Monoclinic Cd5Zn3Te8 from first principles

Cd5Zn3Te8 was built from Cd5Hg3Te8 (Cm; itself made from CdTe by substitution) by replacing Hg by Zn.

Method
Structure relaxed by PBE in the program GPAW. Relaxed separately: the machine-learned potential PET-MAD-S 1.6.

Computing times, on virtual CPUs of a shared server
Method | k-points | One run
PBE (GPAW) | 5×3×5 | 15 min on 8 CPUs
PET-MAD-S 1.6 | n/a | under 1 s on 1 CPU
One run is the wall time to compute the 16-atom cell from scratch, at fixed geometry with those k-points, plus any analysis of its bands, orbitals and charges, which differs between methods.

Spin-orbit coupling is left out of the properties listed below, though the crystal holds Te.

Structure
The crystal is monoclinic (Cm). Its primitive cell in extended XYZ format, in Å:
16
Lattice="0 4.545 0 -0.702 0 7.8585 14.912 -2.2725 -0.016" pbc="T T T"
Cd -0.228 2.272 3.91
Cd 3.053 2.272 6.9
Cd 10.812 2.272 4.897
Cd 6.859 0 5.837
Cd 11.064 0 0.986
Te 2.646 0 0.351
Te 2.614 2.272 4.073
Te 5.871 2.272 7.226
Te 9.901 2.272 2.213
Te 13.63 2.272 5.252
Te 6.203 0 3.054
Te 9.68 0 6.113
Te 13.917 0 1.141
Zn 14.895 2.272 0.024
Zn 7.227 2.272 1.964
Zn 3.518 0 2.897

Zn has 4 Te at 2.68 to 2.72 Å; Cd has 4 Te at 2.82 to 2.86 Å.

Properties
Property | Method and value
Band gap (eV) | PBE gives 0.69
Formation energy (eV/atom) | PBE gives −0.453, PET-MAD-S 1.6 gives −0.576
Volume per atom (Å³) | PBE gives 33.28, PET-MAD-S 1.6 gives 32.53
Bulk modulus (GPa) | PET-MAD-S 1.6 gives 41
Harmonic-mean electron mass (m_e) | PBE gives 0.062
Harmonic-mean hole mass (m_e) | PBE gives 0.16

In PBE the gap is direct; the valence edge is mainly Te p; the conduction edge is mainly Te s, Zn s and Cd s.

Stability
At 0 K, PET-MAD-S 1.6 finds no imaginary vibration in a supercell of 32 atoms.